Relaxed structures: InAl7N8

The amount of Cd in InAl7N8 was varied, by putting it in place of one Al atom (site 1 of 7) in cells of 64 and 16 atoms. In each cell the atoms and the lattice relaxed.

Cd substituting for Al (site 1 of 7) in InAl7N8 (P3m1), 3.57% Cd, spin-polarized, relaxed in PBEsol (Quantum ESPRESSO):
{"group": "P3m1", "cell": {"a": 6.336, "c": 20.593}, "sites": [["Al", "1a", 0, 0, 0.3706], ["Al", "1a", 0, 0, 0.6127], ["Al", "1a", 0, 0, 0.8852], ["Al", "1b", "1/3", "2/3", 0.0065], ["Al", "1b", "1/3", "2/3", 0.2516], ["Al", "1b", "1/3", "2/3", 0.4938], ["Al", "3d", 0.0003, 0.5001, 0.3739], ["Al", "3d", 0.0014, 0.5007, 0.8842], ["Al", "3d", 0.3321, 0.1661, 0.4927], ["Al", "3d", 0.3365, 0.1683, 0.2542], ["Al", "3d", 0.3372, 0.1686, 0.0051], ["Al", "3d", 0.5002, 0.0005, 0.1295], ["Al", "3d", 0.5003, 0.0006, 0.6126], ["Cd", "1a", 0, 0, 0.133], ["In", "1b", "1/3", "2/3", 0.7499], ["In", "3d", 0.3332, 0.1666, 0.7509], ["N", "1a", 0, 0, 0.2378], ["N", "1a", 0, 0, 0.4644], ["N", "1a", 0, 0, 0.7047], ["N", "1a", 0, 0, 0.9774], ["N", "1b", "1/3", "2/3", 0.0999], ["N", "1b", "1/3", "2/3", 0.3447], ["N", "1b", "1/3", "2/3", 0.5862], ["N", "1b", "1/3", "2/3", 0.8548], ["N", "3d", 0.0011, 0.5006, 0.4663], ["N", "3d", 0.0027, 0.5013, 0.9755], ["N", "3d", 0.3329, 0.1664, 0.5854], ["N", "3d", 0.333, 0.1665, 0.8561], ["N", "3d", 0.3384, 0.1692, 0.3466], ["N", "3d", 0.3668, 0.1834, 0.0955], ["N", "3d", 0.5003, 0.0006, 0.2228], ["N", "3d", 0.5006, 0.0012, 0.7045]]}

Cd substituting for Al (site 1 of 7) in InAl7N8 (P3m1), 14.3% Cd, relaxed in PBEsol (Quantum ESPRESSO):
16
Lattice="1.5876 0 2.7498 -3.1752 0 0 0 -21.2453 0" pbc="T T T"
Al -1.588 -21.105 0.917
N -1.588 -18.023 0.917
In -1.588 -15.861 0.917
N -1.588 -12.47 0.917
Al -1.588 -10.559 0.917
N -1.588 -7.548 0.917
Al -1.588 -5.634 0.917
N -1.588 -1.737 0.917
N 0 -20.497 1.833
Al 0 -18.615 1.833
N 0 -14.914 1.833
Al 0 -13.018 1.833
N 0 -10.008 1.833
Al 0 -8.097 1.833
N 0 -5.105 1.833
Cd 0 -2.918 1.833
